W2Co2Cu3Ni (Fmmm)

W2Co2Cu3Ni was derived from WRuNi2 (P4/mmm) by replacing 75% of the Ni by Cu in an ordered pattern, then replacing Ru by Co.

The geometry is from r2SCAN (our DFT code, 500 eV cutoff) under symmetry constraints. Values from the hybrid HSEsol (our DFT code) and PBEsol (our DFT code) follow a separate relaxation.

Computing times, on virtual CPUs of a shared AMD EPYC server
Method | k-points | One run
r2SCAN (our DFT code) | 9×9×9 | 1.9 min on 1 CPU
PBEsol (our DFT code) | 9×9×9 | 71 s on 1 CPU
HSEsol (our DFT code) | 7×7×7 | 41 s on 6 CPUs
One run is the wall time to compute the 8-atom cell from scratch, at fixed geometry with those k-points, plus any analysis of its bands, orbitals and charges, which differs between methods.

A machine-learned potential finds that this structure, once disturbed, distorts and gains at least 75 meV per atom. The properties listed below are for a state with no moment on Co or Ni. HSEsol tends to make a metal's bands too wide and its moments too large, so a GGA is often nearer to measurement. HSEsol is HSE06's screened hybrid on PBEsol in place of PBE. The density of states is a broadened average over interpolated bands, and can be 20% or more from the value at the Fermi level itself.

data_W2Co2Cu3Ni
_symmetry_space_group_name_H-M 'Fmmm'
_symmetry_Int_Tables_number 69
_cell_length_a 6.737
_cell_length_b 7.074
_cell_length_c 8.144
_cell_angle_alpha 90
_cell_angle_beta 90
_cell_angle_gamma 90
loop_
_atom_site_label
_atom_site_fract_x
_atom_site_fract_y
_atom_site_fract_z
Cu1 0.25 0.25 0
Ni1 0 0 0.5
Cu2 0 0 0
Co1 0.25 0 0.25
W1 0 0.25 0.25

Property | Method and value
Formation energy (eV/atom) | r2SCAN gives 0.421, PBEsol gives 0.313
Volume per atom (Å³) | r2SCAN gives 12.13, HSEsol gives 11.86, PBEsol gives 12.00
Bulk modulus (GPa) | r2SCAN gives 239, PBEsol gives 242
Density of states within 0.4 eV of E_F (states/eV per atom) | r2SCAN gives 1.13, HSEsol gives 0.59, PBEsol gives 1.26
Shear modulus (GPa) | r2SCAN gives 40, PBEsol gives 31
Debye temperature from elasticity (K) | r2SCAN gives 264, PBEsol gives 231

It has no band gap in r2SCAN. It has none in HSEsol either. GAM in the program VASP has no result, as it relaxes the crystal to another structure. The hybrid HSE06 in our DFT code has no result, as it relaxes the crystal to another structure.

At 0 K, PBEsol finds it unstable, with imaginary vibration at the zone centre (down to 54i cm⁻¹). In r2SCAN it is unstable against its elements.